Computed properties of ZrWS4 (Cm)

ZrWS4 was built from ZrMoS4 (Cm; itself made from MoS2 by substitution) by replacing Mo by W.

Method
The DFT code relaxed the cell in r2SCAN+D3(BJ), with the DFT code's soft PAW datasets, plane waves to 500 eV, Gaussian smearing of 0.1 eV. A copy was also relaxed with rVV10 and the hybrid HSE06+D3(BJ).

Computing times, on virtual CPUs of a shared AMD EPYC server
Method | k-points | One run
r2SCAN+D3(BJ) | 10×6×10 | 1.8 min on 1 CPU
rVV10 | 10×6×10 | 65 s on 1 CPU
r2SCAN+D3(BJ)-ATM | 10×6×10 | 64 s on 1 CPU
HSE06+D3(BJ) | 8×5×8 | 68 s on 4 CPUs
One run is the wall time to compute the 6-atom cell from scratch, at fixed geometry with those k-points, plus any analysis of its bands, orbitals and charges, which differs between methods.

The formation energy's elemental references include the S8 molecule. HSE06+D3(BJ): In tests on layered crystals, this functional made a layer's own lattice about 1% too small, and put the layers about 3% too close. HSE06+D3(BJ) tends to make a metal's bands too wide and its moments too large, so a GGA is often nearer to measurement. The density of states is a broadened average over interpolated bands, and can be 20% or more from the value at the Fermi level itself.

Properties
Property | Method and value
Formation energy (eV/atom) | r2SCAN+D3(BJ) gives −1.209, rVV10 gives −1.098, HSE06+D3(BJ) gives −1.199
Volume per atom (Å³) | r2SCAN+D3(BJ) gives 19.85, rVV10 gives 20.39, HSE06+D3(BJ) gives 18.57
Bulk modulus (GPa) | rVV10 gives 49, HSE06+D3(BJ) gives 61
Density of states at E_F (states/eV per atom) | r2SCAN+D3(BJ) gives 0.45, rVV10 gives 0.62
Shear modulus (GPa) | rVV10 gives 24, HSE06+D3(BJ) gives 33

It has no band gap in r2SCAN+D3(BJ), and the states at the Fermi level are mainly W d, S p and Zr d.

Stability
At 0 K, r2SCAN+D3(BJ) finds no imaginary vibration at the zone centre.

Structure
{"space_group": "Cm (No. 8)", "abc_angstrom": [12.365, 3.322, 5.891], "angles": [90, 100.2, 90], "sites": [["S", "2a", 0.8762, 0, 0.3036], ["S", "2a", 0.124, 0, 0.3951], ["S", "2a", 0.368, 0, 0.7691], ["S", "2a", 0.6328, 0, 0.8681], ["Zr", "2a", 0.0004, 0, 0.9855], ["W", "2a", 0.5005, 0, 0.5125]]}